Relaxed structures: Sc3O

In Sc3O, one Sc atom in 24 was replaced by La or Lu. All runs used one cell of 32 atoms, in which the atoms and the lattice relaxed.

Sc3O (R-3c), relaxed in r2SCAN+D3(BJ)+SOC:
{"group": "R-3c", "cell": {"a": 5.608, "c": 15.397}, "sites": [["O", "6b", 0, 0, 0], ["Sc", "18e", 0, 0.3493, 0.75]]}

Sc3O (R-3c), relaxed in HISS:
{"group": "R-3c", "cell": {"a": 5.653, "c": 15.506}, "sites": [["O", "6b", 0, 0, 0], ["Sc", "18e", 0, 0.3504, 0.75]]}

Sc3O (R-3c), relaxed in HSE06:
{"group": "R-3c", "cell": {"a": 5.646, "c": 15.495}, "sites": [["O", "6b", 0, 0, 0], ["Sc", "18e", 0, 0.3494, 0.25]]}

La substituting for Sc in Sc3O (R-3c), 1 in 24, relaxed in r2SCAN:
32
Lattice="-5.5885 -3.3119 5.1835 5.5885 -3.3119 5.1835 0 6.6859 5.2219" pbc="T T T"
Sc 1.025 1.786 3.838
Sc 1.021 -1.801 3.88
Sc -1.903 0.029 3.889
O 5.582 -3.305 5.184
O -2.785 1.714 5.213
O 2.773 1.682 5.207
Sc 1.791 0.147 6.441
Sc -3.853 -3.496 6.516
Sc 1.791 -3.428 6.537
La -1.013 -1.64 6.489
Sc 4.661 -1.64 6.489
Sc -3.853 0.215 6.462
Sc 1.91 3.348 6.487
Sc -1.02 5.125 6.482
Sc -1.003 1.656 6.555
O 2.773 -4.962 7.771
O 5.582 0.024 7.794
O 2.803 5.003 7.804
O 0.062 0.164 7.881
Sc -1.79 3.457 9.014
Sc 1.025 -5.067 9.14
Sc -1.903 -3.31 9.089
Sc 1.021 -1.479 9.098
Sc 3.83 -0.073 9.135
Sc -4.689 1.703 9.1
Sc 0.937 1.703 9.1
Sc 3.83 3.478 9.065
Sc -1.79 -0.052 9.186
O 0.062 3.241 10.319
Sc -1.003 1.749 11.645
Sc -1.02 -1.72 11.718
Sc 1.91 0.057 11.713

La substituting for Sc in Sc3O (R-3c), 1 in 24, relaxed in PBEsol:
32
Lattice="-5.5466 -3.2613 5.1267 5.5466 -3.2613 5.1267 0 6.5804 5.1625" pbc="T T T"
Sc 0.996 -1.752 3.827
Sc -1.899 0.028 3.84
Sc 1.005 1.745 3.809
O 5.539 -3.253 5.128
O 2.754 1.651 5.146
O -2.763 1.682 5.155
Sc -3.805 -3.426 6.432
Sc 1.789 -3.355 6.45
La -0.987 -1.616 6.417
Sc 4.644 -1.616 6.417
Sc 1.789 0.123 6.385
Sc -3.805 0.193 6.403
Sc 1.899 3.295 6.417
Sc -1.002 5.033 6.417
Sc -0.982 1.639 6.47
O 2.754 -4.884 7.689
O 5.539 0.021 7.707
O 0.056 0.157 7.793
Sc -1.788 3.386 8.922
Sc 1.005 -4.977 9.026
Sc -1.899 -3.261 8.995
Sc 0.996 -1.48 9.007
Sc 3.785 -0.064 9.022
Sc -4.665 1.674 8.999
Sc 0.933 1.674 8.999
Sc 3.785 3.412 8.975
Sc -1.788 -0.038 9.076
O 0.056 3.191 10.205
Sc -0.982 1.709 11.527
Sc -1.002 -1.685 11.581
Sc 1.899 0.053 11.58
O -2.763 1.666 12.843

La substituting for Sc in Sc3O (R-3c), 1 in 24, relaxed in r2SCAN+D3(BJ)+SOC:
32
Lattice="-5.5584 -3.291 5.1584 5.5584 -3.291 5.1584 0 6.638 5.1929" pbc="T T T"
Sc 1.016 1.767 3.82
Sc 1.011 -1.782 3.863
Sc -1.891 0.025 3.869
O 5.551 -3.284 5.159
O -2.769 1.698 5.185
O 2.759 1.668 5.178
Sc 1.783 0.134 6.409
Sc -3.828 0.207 6.43
Sc -1.013 5.083 6.447
Sc -3.828 -3.47 6.483
Sc 1.783 -3.397 6.504
La -1.018 -1.632 6.457
Sc 4.638 -1.632 6.457
Sc -0.992 1.646 6.519
Sc 1.898 3.323 6.454
O 2.759 -4.931 7.735
O 5.551 0.021 7.754
O 0.061 0.16 7.839
Sc -1.891 -3.289 9.044
Sc 1.011 -1.481 9.05
Sc -1.781 3.423 8.969
Sc 3.804 3.447 9.019
Sc 1.016 -5.03 9.094
Sc 3.804 -0.073 9.087
Sc -1.781 -0.048 9.137
Sc -4.665 1.687 9.053
Sc 0.942 1.687 9.053
O 0.061 3.215 10.267
Sc -0.992 1.729 11.587
Sc -1.013 -1.708 11.659
Sc 1.898 0.052 11.652
O -2.769 1.677 12.921

La substituting for Sc in Sc3O (R-3c), 1 in 24, relaxed in HSE06:
32
Lattice="-5.5368 -3.3595 5.1934 5.5368 -3.3595 5.1934 0 6.7585 5.217" pbc="T T T"
Sc 1.038 1.804 3.789
Sc 1.052 -1.848 3.921
Sc -1.854 0.036 3.896
O 2.74 1.704 5.229
Sc -3.857 0.224 6.427
Sc 1.753 0.158 6.4
Sc -1.036 5.182 6.446
La -1.072 -1.67 6.498
Sc 4.55 -1.67 6.498
Sc 1.859 3.373 6.48
Sc -3.857 -3.564 6.568
Sc 1.753 -3.497 6.595
Sc -1.023 1.643 6.618
O 5.529 0.019 7.809
O 2.776 5.043 7.807
O 0.091 0.129 7.882
Sc -1.741 3.481 8.981
Sc 3.832 3.511 9.025
Sc -1.854 -3.376 9.099
Sc 1.052 -1.492 9.075
Sc -4.595 1.709 9.106
Sc 0.947 1.709 9.106
Sc 1.038 -5.144 9.206
Sc -1.741 -0.062 9.231
Sc 3.832 -0.092 9.187
O 0.091 3.29 10.33
O 2.776 -1.624 10.405
O 5.529 3.4 10.403
Sc -1.023 1.776 11.595
Sc 1.859 0.046 11.733
Sc -1.036 -1.763 11.766
O 2.74 1.715 12.983

Lu substituting for Sc in Sc3O (R-3c), 1 in 24, relaxed in r2SCAN:
32
Lattice="-5.6395 -3.265 5.1671 5.6395 -3.265 5.1671 0 6.5515 5.1806" pbc="T T T"
O 0 3.273 2.592
Sc 0.997 -1.727 3.863
Sc -1.972 0.015 3.876
Sc 0.995 1.723 3.871
O 2.813 1.638 5.176
Sc -3.816 -3.365 6.461
Sc 1.837 -3.352 6.465
Lu -0.885 -1.627 6.462
Sc 4.785 -1.627 6.462
Sc -3.816 0.111 6.464
Sc 1.837 0.098 6.459
Sc -0.993 1.589 6.476
Sc 1.968 3.276 6.462
Sc -0.993 5.006 6.472
O 2.813 -4.892 7.748
O 0.015 0.046 7.781
O 2.822 4.903 7.763
Sc -1.972 -3.269 9.048
Sc -1.835 3.361 9.034
Sc 3.818 3.366 9.049
Sc 0.995 -4.977 9.053
Sc 0.997 -1.527 9.062
Sc -1.835 -0.064 9.071
Sc 3.818 -0.069 9.056
Sc -4.79 1.649 9.053
Sc 0.855 1.649 9.053
O 0 -6.527 10.333
O 2.822 -1.605 10.342
O 0.015 3.252 10.324
Sc -0.993 -1.708 11.633
Sc 1.968 0.022 11.643
Sc -0.993 1.709 11.629

Lu substituting for Sc in Sc3O (R-3c), 1 in 24, relaxed in PBEsol:
32
Lattice="-5.5777 -3.2301 5.1051 5.5777 -3.2301 5.1051 0 6.4836 5.1197" pbc="T T T"
O -0.001 3.239 2.561
Sc 0.981 -1.701 3.819
Sc -1.941 0.014 3.832
Sc 0.981 1.7 3.825
O 2.783 1.623 5.113
Sc -3.772 -3.324 6.384
Sc 1.82 -3.308 6.389
Lu -0.889 -1.609 6.385
Sc 4.723 -1.609 6.385
Sc -3.772 0.106 6.386
Sc 1.82 0.09 6.381
Sc -0.977 1.579 6.399
Sc 1.938 3.243 6.387
Sc -0.979 4.947 6.394
O 2.783 -4.841 7.657
O 0.015 0.05 7.69
O 2.791 4.855 7.67
Sc 0.981 -4.918 8.945
Sc -1.941 -3.232 8.938
Sc 3.772 -0.061 8.948
Sc -4.729 1.633 8.945
Sc 0.859 1.633 8.945
Sc -1.818 3.319 8.925
Sc 3.772 3.327 8.942
Sc 0.981 -1.518 8.951
Sc -1.818 -0.054 8.965
O -0.001 -6.457 10.209
O 2.791 -1.59 10.22
O 0.015 3.215 10.2
Sc -0.979 -1.681 11.495
Sc 1.938 0.022 11.502
Sc -0.977 1.686 11.49

Lu substituting for Sc in Sc3O (R-3c), 1 in 24, relaxed in r2SCAN+D3(BJ)+SOC:
32
Lattice="-5.6096 -3.2469 5.1387 5.6096 -3.2469 5.1387 0 6.5143 5.1514" pbc="T T T"
O 0 3.254 2.577
Sc 0.989 -1.713 3.843
Sc -1.958 0.014 3.856
Sc 0.988 1.71 3.85
O 2.798 1.629 5.147
Sc -3.794 -3.343 6.425
Sc 1.828 -3.329 6.43
Lu -0.884 -1.618 6.427
Sc 4.757 -1.618 6.427
Sc -3.794 0.106 6.428
Sc 1.828 0.092 6.423
Sc -0.985 1.582 6.439
Sc 1.956 3.257 6.427
Sc -0.986 4.973 6.437
O 2.798 -4.866 7.707
O 0.015 0.046 7.737
O 2.807 4.875 7.72
Sc 0.988 -4.947 9.003
Sc -1.958 -3.25 8.997
Sc 0.989 -1.524 9.01
Sc -1.827 -0.06 9.019
Sc 3.795 -0.065 9.005
Sc -4.762 1.639 9.002
Sc 0.855 1.639 9.002
Sc -1.827 3.338 8.985
Sc 3.795 3.343 9
O 0 -6.491 10.276
O 2.807 -1.598 10.285
O 0.015 3.231 10.267
Sc -0.986 -1.695 11.568
Sc 1.956 0.02 11.578
Sc -0.985 1.695 11.566

Lu substituting for Sc in Sc3O (R-3c), 1 in 24, relaxed in HISS:
32
Lattice="-5.6558 -3.2726 5.1799 5.6558 -3.2726 5.1799 0 6.5748 5.1984" pbc="T T T"
Sc 0.999 -1.735 3.855
Sc -1.984 0.02 3.894
Sc 0.999 1.726 3.874
O 5.645 -3.265 5.178
O 2.805 1.639 5.199
Sc -3.831 -3.371 6.473
Sc 1.84 -3.365 6.488
Lu -0.884 -1.629 6.48
Sc 4.793 -1.629 6.48
Sc -3.831 0.113 6.486
Sc 1.84 0.107 6.471
Sc -0.999 1.604 6.503
Sc 1.981 3.294 6.465
Sc -0.997 5.028 6.508
O 2.805 -4.897 7.76
O 5.645 0.007 7.781
O 0.041 0.068 7.813
O 2.839 4.908 7.79
Sc 0.999 -4.984 9.085
Sc -1.984 -3.278 9.065
Sc 0.999 -1.522 9.104
Sc -1.841 -0.063 9.085
Sc 3.838 -0.063 9.084
Sc -4.805 1.659 9.079
Sc 0.849 1.659 9.079
Sc -1.841 3.38 9.072
Sc 3.838 3.38 9.073
O 0.041 3.249 10.345
O 2.839 -1.591 10.367
Sc -0.997 -1.711 11.65
Sc 1.981 0.023 11.692
Sc -0.999 1.713 11.654

Lu substituting for Sc in Sc3O (R-3c), 1 in 24, relaxed in HSE06:
32
Lattice="-5.6505 -3.2668 5.1747 5.6505 -3.2668 5.1747 0 6.5628 5.1929" pbc="T T T"
Sc 0.998 -1.726 3.855
Sc -1.978 0.02 3.885
Sc 0.994 1.719 3.876
O 5.644 -3.261 5.173
O 2.809 1.639 5.19
Sc -3.825 -3.361 6.466
Sc 1.844 -3.352 6.477
Lu -0.888 -1.626 6.473
Sc 4.789 -1.626 6.473
Sc -3.825 0.109 6.479
Sc 1.844 0.099 6.468
Sc -0.994 1.604 6.492
Sc 1.973 3.285 6.465
Sc -0.993 5.011 6.496
O 2.809 -4.891 7.756
O 5.644 0.009 7.773
O 0.032 0.062 7.803
O 2.832 4.905 7.78
Sc 0.994 -4.972 9.07
Sc -1.978 -3.273 9.061
Sc 0.998 -1.526 9.091
Sc -1.843 -0.054 9.082
Sc 3.829 -0.059 9.073
Sc -4.798 1.655 9.069
Sc 0.854 1.655 9.069
Sc -1.843 3.365 9.057
Sc 3.829 3.369 9.065
O 0.032 3.249 10.335
O 2.832 -1.595 10.359
Sc -0.993 -1.701 11.643
Sc -0.994 1.706 11.646
Sc 1.973 0.025 11.674
